Relaxed structures: P

A uniaxial stress strained pure P along [010]. Positive strain is tensile. The atoms and the rest of the lattice relaxed, so that the only stress is the imposed one.

P (P2/m), -0.5% uniaxial strain along [010], relaxed in r2SCAN+D3(BJ):
{"group": "P2/m", "cell": {"a": 4.502, "b": 3.271, "c": 5.567, "beta": 103.93}, "sites": [["P", "2m", 0.0297, 0, 0.3051], ["P", "2n", 0.3575, 0.5, 0.3045]]}

P (P2/m), -0.5% uniaxial strain along [010], relaxed in rVV10:
{"group": "P2/m", "cell": {"a": 4.57, "b": 3.322, "c": 5.626, "beta": 102.67}, "sites": [["P", "2m", 0.0341, 0, 0.3041], ["P", "2n", 0.3636, 0.5, 0.3036]]}

P (P2/m), -0.5% uniaxial strain along [010], relaxed in HSE06+D3(BJ):
{"group": "P2/m", "cell": {"a": 4.282, "b": 3.263, "c": 5.323, "beta": 103.63}, "sites": [["P", "2m", 0.0214, 0, 0.2949], ["P", "2n", 0.3652, 0.5, 0.2946]]}

P (P2/m), +0.5% uniaxial strain along [010], relaxed in r2SCAN+D3(BJ):
{"group": "P2/m", "cell": {"a": 4.469, "b": 3.304, "c": 5.565, "beta": 103.95}, "sites": [["P", "2m", 0.0286, 0, 0.3048], ["P", "2n", 0.3576, 0.5, 0.3043]]}

P (P2/m), +0.5% uniaxial strain along [010], relaxed in rVV10:
{"group": "P2/m", "cell": {"a": 4.537, "b": 3.355, "c": 5.623, "beta": 102.7}, "sites": [["P", "2m", 0.033, 0, 0.3038], ["P", "2n", 0.3639, 0.5, 0.3033]]}

P (P2/m), +0.5% uniaxial strain along [010], relaxed in HSE06+D3(BJ):
{"group": "P2/m", "cell": {"a": 4.24, "b": 3.296, "c": 5.321, "beta": 103.55}, "sites": [["P", "2m", 0.0203, 0, 0.2945], ["P", "2n", 0.366, 0.5, 0.2944]]}

P (P2/m), +1% uniaxial strain along [010], relaxed in r2SCAN+D3(BJ):
{"group": "P2/m", "cell": {"a": 4.451, "b": 3.321, "c": 5.563, "beta": 103.97}, "sites": [["P", "2m", 0.028, 0, 0.3046], ["P", "2n", 0.3576, 0.5, 0.3041]]}

P (P2/m), +1% uniaxial strain along [010], relaxed in rVV10:
{"group": "P2/m", "cell": {"a": 4.52, "b": 3.372, "c": 5.62, "beta": 102.72}, "sites": [["P", "2m", 0.0323, 0, 0.3036], ["P", "2n", 0.364, 0.5, 0.3032]]}

P (P2/m), +1% uniaxial strain along [010], relaxed in HSE06+D3(BJ):
{"group": "P2/m", "cell": {"a": 4.218, "b": 3.312, "c": 5.318, "beta": 103.55}, "sites": [["P", "2m", 0.0195, 0, 0.2942], ["P", "2n", 0.3662, 0.5, 0.2941]]}

P (P2/m), +1% uniaxial strain along [010], other dimensions held, relaxed in r2SCAN+D3(BJ):
{"group": "P2/m", "cell": {"a": 4.485, "b": 3.321, "c": 5.566, "beta": 103.94}, "sites": [["P", "2m", 0.0297, 0, 0.3052], ["P", "2n", 0.3571, 0.5, 0.3047]]}

P (P2/m), +1% uniaxial strain along [010], other dimensions held, relaxed in rVV10:
{"group": "P2/m", "cell": {"a": 4.554, "b": 3.372, "c": 5.625, "beta": 102.7}, "sites": [["P", "2m", 0.0339, 0, 0.3042], ["P", "2n", 0.3633, 0.5, 0.3037]]}

P (P2/m), +1% uniaxial strain along [010], other dimensions held, relaxed in HSE06+D3(BJ):
{"group": "P2/m", "cell": {"a": 4.261, "b": 3.312, "c": 5.321, "beta": 103.62}, "sites": [["P", "2m", 0.0213, 0, 0.2949], ["P", "2n", 0.3648, 0.5, 0.2946]]}
